LaSbAl2O6 (R3)

LaSbAl2O6 was derived from LaBiRu2O6 (R3; itself made from BiFeO3 by substitution) by replacing Bi by Sb, then replacing Ru by Al.

PBE: plane-wave DFT (VASP), gave the structure
PET-OMat-S: machine-learned potential, relaxed for itself

Computing times, on virtual CPUs of a shared server
Method | k-points | One run
PBE (VASP) | 7×7×7 | 72 s on 4 CPUs
PET-OMat-S | n/a | under 1 s on 1 CPU
One run is the wall time to compute the 10-atom cell from scratch, at fixed geometry with those k-points, plus any analysis of its bands, orbitals and charges, which differs between methods.

A machine-learned potential finds that this structure, once disturbed, distorts and gains at least 15 meV per atom. In PBE, the valence edge lies off the points of symmetry and was only roughly located, which at times puts the hole mass 10% or more off.

The crystal is trigonal (R3). Its primitive cell in POSCAR format:
LaSbAl2O6
1.0
2.7046 1.5615 4.4366
-2.7046 1.5615 4.4366
0 -3.123 4.4366
O Al La Sb
6 2 1 1
Direct
0.0009 0.9239 0.4366
0.9239 0.4366 0.0009
0.4366 0.0009 0.9239
0.5063 0.9601 0.4189
0.9601 0.4189 0.5063
0.4189 0.5063 0.9601
0.2226 0.2226 0.2226
0.711 0.711 0.711
0.4731 0.4731 0.4731
0.0005 0.0005 0.0005

La has 6 O at 2.51 to 2.60 Å; Al has 6 O at 1.86 to 2.02 Å; Sb has 6 O at 2.19 to 2.52 Å.

Band gap (eV): PBE gives 3.25
Formation energy (eV/atom): PBE gives −2.675
Volume per atom (Å³): PBE gives 11.24, PET-OMat-S gives 11.23
Harmonic-mean electron mass (m_e): PBE gives 0.536
Harmonic-mean hole mass (m_e): PBE gives 2.24

In PBE the gap is indirect; the valence edge is mainly O p; the conduction edge is mainly Sb p and La f.

At 0 K, PET-OMat-S finds it unstable, with imaginary vibration at the zone centre (down to 55i cm⁻¹).